Relaxed structures: Bi4Si3O12

In Bi4Si3O12, one Bi atom in 8 was replaced by Li, Co or Ni. All runs used one cell of 38 atoms, in which the atoms and the lattice relaxed.

Bi4Si3O12 (I-43d), relaxed in HISS:
{"group": "I-43d", "cell": {"a": 10.303}, "sites": [["Bi", "16c", 0.087, 0.413, 0.587], ["O", "48e", 0.0374, 0.3837, 0.1901], ["Si", "12b", 0, 0.25, 0.875]]}

Li substituting for Bi in Bi4Si3O12 (I-43d), 1 in 8, relaxed in r2SCAN:
38
Lattice="-5.0855 5.1624 5.1105 5.1645 -5.0452 5.0724 5.1387 5.0979 -4.9933" pbc="T T T"
Si 3.865 5.043 -2.415
O 4.707 3.825 -1.799
O 3.001 5.817 -1.27
Bi 0.922 5.958 -0.662
O 1.237 1.938 -0.381
O 1.425 8.043 -0.433
O 6.314 3.147 0.483
O 3.775 2.014 0.608
Bi 6.018 -0.706 0.873
O 1.981 -0.415 1.254
O 8.108 -0.518 1.416
Si 5.091 2.625 1.443
O 2.356 5.687 1.398
Bi 1.659 1.597 1.64
O -0.351 1.127 1.876
O 0.918 3.545 2.069
O 5.722 1.417 2.322
O 4.556 3.873 2.318
Si 1.536 4.998 2.612
O 5.846 -1.269 2.961
O 0.324 5.987 2.996
Bi -1.554 6.856 3.37
Li 1.411 -1.221 3.593
O 2.074 0.836 3.605
Si 5.161 -2.48 3.782
O -2.024 4.789 3.878
O 2.379 4.702 3.956
Bi 4.468 4.433 4.434
O 3.926 -1.902 4.642
O 3.979 2.337 4.722
Si 2.619 1.522 5.005
Si -2.493 3.868 5.113
O 1.42 2.38 5.667
O -1.239 3.029 5.705
Bi -0.713 0.946 5.902
O 2.983 0.379 6.112
Bi 3.098 -1.702 6.545
O -0.417 1.427 7.993

Li substituting for Bi in Bi4Si3O12 (I-43d), 1 in 8, relaxed in PBEsol:
38
Lattice="-5.0893 5.1479 5.113 5.1344 -5.052 5.0623 5.1343 5.0968 -5.0172" pbc="T T T"
Si 3.854 5.029 -2.44
O 4.703 3.813 -1.806
O 3.003 5.818 -1.284
Bi 0.893 5.929 -0.704
O 1.398 8.033 -0.488
O 1.263 1.957 -0.409
O 6.333 3.194 0.474
O 3.785 2.008 0.557
Bi 5.978 -0.724 0.822
O 1.941 -0.422 1.223
O 8.083 -0.58 1.378
Si 5.101 2.629 1.402
O 2.295 5.656 1.359
Bi 1.646 1.602 1.643
O -0.384 1.123 1.832
O 0.784 3.562 2.07
O 5.732 1.39 2.255
O 4.521 3.868 2.282
Si 1.48 4.993 2.604
O 5.813 -1.259 2.932
O 0.335 6.035 3.067
Bi -1.582 6.866 3.365
Li 1.417 -1.231 3.626
O 2.028 0.774 3.626
Si 5.126 -2.473 3.768
O -2.022 4.758 3.834
O 2.339 4.629 3.932
Bi 4.445 4.412 4.411
O 3.91 -1.86 4.637
O 3.958 2.303 4.659
Si 2.602 1.488 5.009
Si -2.506 3.854 5.09
O 1.384 2.323 5.689
O -1.245 3.019 5.696
Bi -0.746 0.907 5.901
O 3.04 0.393 6.153
Bi 3.145 -1.704 6.586
O -0.483 1.402 8.007

Li substituting for Bi in Bi4Si3O12 (I-43d), 1 in 8, relaxed in r2SCAN+rVV10:
38
Lattice="-5.0487 5.1311 5.0911 5.1174 -5.0072 5.0359 5.1081 5.0663 -4.9671" pbc="T T T"
Si 3.845 5.012 -2.4
O 4.69 3.794 -1.789
O 2.984 5.786 -1.255
Bi 0.901 5.903 -0.636
O 1.218 1.917 -0.382
O 1.419 7.99 -0.445
O 6.269 3.134 0.484
O 3.724 2.011 0.605
Bi 5.946 -0.68 0.845
O 1.969 -0.42 1.253
O 8.039 -0.513 1.399
Si 5.045 2.615 1.439
O 2.347 5.661 1.382
Bi 1.667 1.597 1.63
O -0.348 1.131 1.863
O 0.892 3.537 2.052
O 5.667 1.4 2.31
O 4.507 3.859 2.314
Si 1.521 4.984 2.597
O 5.793 -1.247 2.934
O 0.324 5.991 2.975
Bi -1.57 6.831 3.312
Li 1.44 -1.245 3.56
O 2.069 0.827 3.589
Si 5.1 -2.457 3.747
O 2.356 4.677 3.942
O -2.001 4.765 3.854
Bi 4.448 4.434 4.427
O 3.861 -1.882 4.603
O 3.962 2.335 4.712
Si 2.604 1.518 4.988
Si -2.472 3.841 5.087
O 1.404 2.371 5.648
O -1.216 3.004 5.67
Bi -0.688 0.917 5.848
O 2.972 0.385 6.106
Bi 3.082 -1.705 6.535
O -0.43 1.416 7.94

Li substituting for Bi in Bi4Si3O12 (I-43d), 1 in 8, relaxed in HSE06:
38
Lattice="-5.1006 5.1844 5.1053 5.2118 -5.0654 5.0978 5.1482 5.112 -4.9863" pbc="T T T"
Si 3.879 5.064 -2.408
O 4.708 3.841 -1.793
O 3.009 5.839 -1.268
Bi 0.953 6.007 -0.673
O 1.249 1.938 -0.365
O 1.425 8.073 -0.395
O 6.326 3.139 0.483
O 3.785 1.997 0.656
Bi 6.096 -0.726 0.924
O 1.998 -0.394 1.265
O 8.169 -0.506 1.443
O 2.368 5.723 1.428
Si 5.111 2.625 1.464
Bi 1.653 1.587 1.633
O -0.332 1.132 1.895
O 1.029 3.516 2.061
O 5.771 1.438 2.35
O 4.598 3.886 2.331
Si 1.568 4.986 2.627
O 5.911 -1.29 2.996
O 0.316 5.919 3.014
Bi -1.516 6.843 3.418
Li 1.367 -1.176 3.61
O 2.097 0.886 3.572
Si 5.225 -2.498 3.818
O -2.056 4.809 3.885
O 2.412 4.72 3.975
Bi 4.486 4.422 4.436
O 3.993 -1.918 4.676
O 4.006 2.343 4.741
Si 2.634 1.535 4.993
Si -2.503 3.891 5.127
O 1.439 2.398 5.654
O -1.247 3.061 5.722
Bi -0.726 0.998 5.941
O 2.965 0.366 6.078
Bi 3.082 -1.689 6.514
O -0.379 1.442 8.016

Li substituting for Bi in Bi4Si3O12 (I-43d), 1 in 8, relaxed in HISS:
38
Lattice="-5.0624 5.1604 5.0755 5.1802 -5.0318 5.0651 5.1127 5.0812 -4.9468" pbc="T T T"
Si 3.854 5.043 -2.38
O 4.671 3.818 -1.773
O 2.976 5.804 -1.251
Bi 0.942 5.974 -0.647
O 1.225 1.914 -0.355
O 1.424 8.019 -0.384
O 6.273 3.11 0.501
O 3.733 1.986 0.673
Bi 6.055 -0.71 0.925
O 1.995 -0.386 1.256
O 8.11 -0.476 1.443
O 2.374 5.718 1.437
Si 5.057 2.607 1.473
Bi 1.657 1.576 1.613
O -0.307 1.13 1.911
O 1.091 3.489 2.029
O 4.559 3.864 2.337
O 5.71 1.435 2.366
Si 1.575 4.959 2.61
O 5.87 -1.282 2.975
O 0.305 5.867 2.981
Bi -1.508 6.798 3.374
O 2.109 0.928 3.533
Li 1.364 -1.176 3.584
Si 5.191 -2.487 3.789
O -2.045 4.795 3.871
O 2.408 4.707 3.958
Bi 4.464 4.415 4.421
O 3.961 -1.925 4.651
O 3.987 2.355 4.741
Si 2.624 1.544 4.962
Si -2.482 3.869 5.101
O 1.445 2.408 5.627
O -1.23 3.039 5.679
Bi -0.706 0.996 5.893
O 2.941 0.36 6.024
Bi 3.052 -1.68 6.472
O -0.366 1.446 7.947

Co substituting for Bi in Bi4Si3O12 (I-43d), 1 in 8, spin-polarized, relaxed in r2SCAN:
{"group": "R3", "cell": {"a": 14.551, "c": 8.943}, "sites": [["Bi", "3a", 0, 0, 0.1702], ["Bi", "9b", 0.0532, 0.2769, 0.7692], ["Bi", "9b", 0.0558, 0.6098, 0.943], ["Co", "3a", 0, 0, 0.7429], ["O", "9b", 0.0215, 0.8956, 0.8117], ["O", "9b", 0.0293, 0.1298, 0.3163], ["O", "9b", 0.0482, 0.6771, 0.5189], ["O", "9b", 0.0509, 0.3718, 0.0252], ["O", "9b", 0.1632, 0.4062, 0.5667], ["O", "9b", 0.1642, 0.754, 0.0606], ["O", "9b", 0.1658, 0.6759, 0.7557], ["O", "9b", 0.1714, 0.4902, 0.2604], ["Si", "9b", 0.1646, 0.7093, 0.5831], ["Si", "9b", 0.1691, 0.4607, 0.0849]]}

Co substituting for Bi in Bi4Si3O12 (I-43d), 1 in 8, spin-polarized, relaxed in PBEsol:
{"group": "R3", "cell": {"a": 14.542, "c": 8.915}, "sites": [["Bi", "3a", 0, 0, 0.1704], ["Bi", "9b", 0.0541, 0.2778, 0.7704], ["Bi", "9b", 0.0545, 0.6075, 0.9431], ["Co", "3a", 0, 0, 0.7464], ["O", "9b", 0.0226, 0.8955, 0.8097], ["O", "9b", 0.0307, 0.131, 0.3177], ["O", "9b", 0.0475, 0.6769, 0.5159], ["O", "9b", 0.0508, 0.3704, 0.0225], ["O", "9b", 0.1626, 0.4048, 0.5683], ["O", "9b", 0.1626, 0.7541, 0.0601], ["O", "9b", 0.1667, 0.6747, 0.7559], ["O", "9b", 0.1714, 0.4873, 0.2626], ["Si", "9b", 0.164, 0.7091, 0.5829], ["Si", "9b", 0.1689, 0.4596, 0.0853]]}

Co substituting for Bi in Bi4Si3O12 (I-43d), 1 in 8, spin-polarized, relaxed in r2SCAN+rVV10:
{"group": "R3", "cell": {"a": 14.415, "c": 8.877}, "sites": [["Bi", "3a", 0, 0, 0.1628], ["Bi", "9b", 0.0541, 0.6064, 0.9446], ["Bi", "9b", 0.0558, 0.4454, 0.4386], ["Co", "3a", 0, 0, 0.7296], ["O", "9b", 0.0226, 0.897, 0.811], ["O", "9b", 0.0299, 0.1294, 0.3142], ["O", "9b", 0.0473, 0.6761, 0.518], ["O", "9b", 0.0502, 0.372, 0.0272], ["O", "9b", 0.1628, 0.4061, 0.5672], ["O", "9b", 0.1636, 0.7534, 0.0619], ["O", "9b", 0.1657, 0.675, 0.7565], ["O", "9b", 0.1716, 0.0125, 0.5951], ["Si", "9b", 0.1646, 0.7085, 0.5827], ["Si", "9b", 0.1699, 0.4621, 0.0856]]}

Co substituting for Bi in Bi4Si3O12 (I-43d), 1 in 8, spin-polarized, relaxed in HSE06:
{"group": "R3", "cell": {"a": 14.647, "c": 8.996}, "sites": [["Bi", "3a", 0, 0, 0.1785], ["Bi", "9b", 0.049, 0.2754, 0.7666], ["Bi", "9b", 0.0519, 0.7767, 0.2736], ["Co", "3a", 0, 0, 0.7541], ["O", "9b", 0.0206, 0.8954, 0.8145], ["O", "9b", 0.0287, 0.1297, 0.3182], ["O", "9b", 0.0491, 0.6773, 0.5195], ["O", "9b", 0.0513, 0.372, 0.0237], ["O", "9b", 0.1633, 0.4057, 0.5653], ["O", "9b", 0.1649, 0.7549, 0.0596], ["O", "9b", 0.1663, 0.6779, 0.7554], ["O", "9b", 0.1694, 0.487, 0.2588], ["Si", "9b", 0.165, 0.7102, 0.5833], ["Si", "9b", 0.1684, 0.4597, 0.084]]}

Co substituting for Bi in Bi4Si3O12 (I-43d), 1 in 8, spin-polarized, relaxed in HISS:
{"group": "R3", "cell": {"a": 14.545, "c": 8.946}, "sites": [["Bi", "3a", 0, 0, 0.1759], ["Bi", "9b", 0.0493, 0.275, 0.7674], ["Bi", "9b", 0.0523, 0.777, 0.2741], ["Co", "3a", 0, 0, 0.7492], ["O", "9b", 0.0211, 0.8962, 0.8151], ["O", "9b", 0.0282, 0.1285, 0.3174], ["O", "9b", 0.0487, 0.677, 0.5207], ["O", "9b", 0.0507, 0.3729, 0.0254], ["O", "9b", 0.1636, 0.4065, 0.5641], ["O", "9b", 0.1651, 0.7548, 0.0589], ["O", "9b", 0.1656, 0.6782, 0.7558], ["O", "9b", 0.17, 0.4886, 0.2589], ["Si", "9b", 0.165, 0.7099, 0.5832], ["Si", "9b", 0.1687, 0.4604, 0.084]]}

Ni substituting for Bi in Bi4Si3O12 (I-43d), 1 in 8, spin-polarized, relaxed in r2SCAN (doubtful: the run may have ended in a false, metastable or unconverged electronic or spin state):
{"group": "R3", "cell": {"a": 14.411, "c": 8.941}, "sites": [["Bi", "3a", 0, 0, 0.6616], ["Bi", "9b", 0.0543, 0.608, 0.4435], ["Bi", "9b", 0.0547, 0.2724, 0.271], ["Ni", "3a", 0, 0, 0.217], ["O", "9b", 0.0287, 0.9017, 0.3192], ["O", "9b", 0.0296, 0.1299, 0.8121], ["O", "9b", 0.0483, 0.6768, 0.0199], ["O", "9b", 0.0502, 0.371, 0.5283], ["O", "9b", 0.1635, 0.7533, 0.5635], ["O", "9b", 0.1642, 0.4082, 0.0649], ["O", "9b", 0.1664, 0.6778, 0.2586], ["O", "9b", 0.1688, 0.012, 0.0923], ["Si", "9b", 0.1659, 0.7066, 0.0827], ["Si", "9b", 0.1695, 0.462, 0.5844]]}

Ni substituting for Bi in Bi4Si3O12 (I-43d), 1 in 8, spin-polarized, relaxed in PBEsol:
{"group": "R3", "cell": {"a": 14.442, "c": 8.925}, "sites": [["Bi", "3a", 0, 0, 0.1654], ["Bi", "9b", 0.0535, 0.6067, 0.9433], ["Bi", "9b", 0.0555, 0.276, 0.7713], ["Ni", "3a", 0, 0, 0.7295], ["O", "9b", 0.027, 0.8999, 0.8141], ["O", "9b", 0.0311, 0.131, 0.3155], ["O", "9b", 0.0479, 0.675, 0.5156], ["O", "9b", 0.0504, 0.37, 0.0246], ["O", "9b", 0.1623, 0.7534, 0.0625], ["O", "9b", 0.1629, 0.4057, 0.567], ["O", "9b", 0.1672, 0.6763, 0.7578], ["O", "9b", 0.1741, 0.0153, 0.5953], ["Si", "9b", 0.1653, 0.7075, 0.5827], ["Si", "9b", 0.1694, 0.4608, 0.0853]]}

Ni substituting for Bi in Bi4Si3O12 (I-43d), 1 in 8, spin-polarized, relaxed in r2SCAN+rVV10 (doubtful: the run may have ended in a false, metastable or unconverged electronic or spin state):
{"group": "R3", "cell": {"a": 14.298, "c": 8.884}, "sites": [["Bi", "3a", 0, 0, 0.1554], ["Bi", "9b", 0.0528, 0.6051, 0.9448], ["Bi", "9b", 0.0575, 0.2733, 0.7725], ["Ni", "3a", 0, 0, 0.7092], ["O", "9b", 0.0294, 0.903, 0.8206], ["O", "9b", 0.0299, 0.1299, 0.3095], ["O", "9b", 0.0476, 0.6763, 0.5192], ["O", "9b", 0.0501, 0.3703, 0.0293], ["O", "9b", 0.1627, 0.7522, 0.0649], ["O", "9b", 0.1632, 0.4071, 0.5641], ["O", "9b", 0.1651, 0.0104, 0.5928], ["O", "9b", 0.1666, 0.6788, 0.7601], ["Si", "9b", 0.1659, 0.7066, 0.5827], ["Si", "9b", 0.1703, 0.463, 0.0846]]}
